Monoclinic LaHfFe4Si4 from first principles

This crystal was derived from LaZrFe4Si4 (C2/m; itself made from Fe2ZrSi2 by substitution) by replacing Zr by Hf.

How was it computed?
Structure relaxed by PBE in the program VASP. Also run on that structure: r2SCAN+rVV10 (VASP). Relaxed separately: the machine-learned potential SevenNet-0.

Computing times, on virtual CPUs of a shared server
Method | k-points | One run
PBE (VASP) | 8×8×4 | 2.4 min on 6 CPUs
r2SCAN+rVV10 (VASP) | 8×8×4 | 7.6 min on 8 CPUs
SevenNet-0 | n/a | under 1 s on 1 CPU
One run is the wall time to compute the 10-atom cell from scratch, at fixed geometry with those k-points, plus any analysis of its bands, orbitals and charges, which differs between methods.

The density of states is a broadened average over interpolated bands, and can be 20% or more from the value at the Fermi level itself. The properties listed below are for a state with no moment on Fe.

What does the calculation predict?
Method | Formation energy (eV/atom) | Volume per atom (Å³) | Bulk modulus (GPa) | Density of states at E_F (states/eV per atom)
PBE | −0.578 | 14.80 | n/a | 0.76
SevenNet-0 | −0.647 | 14.75 | 162 | n/a
r2SCAN+rVV10 | n/a | n/a | n/a | 0.69

It has no band gap in PBE, and the states at the Fermi level are mainly Fe d.

What is known of its stability?
At 0 K, SevenNet-0 finds no imaginary vibration in a supercell of 80 atoms.

Where are the atoms?
Monoclinic, C2/m (No. 12), with a = 10.209 Å, b = 3.958 Å, c = 7.931 Å, β = 112.5°
Si 4i (0.3652, 0, 0.190), 4i (0.6299, 0, 0.322)
Fe 4i (0.2502, 0, 0.380), 4i (0.7511, 0, 0.130)
Hf 2c (0, 0, 1/2)
La 2a (0, 0, 0)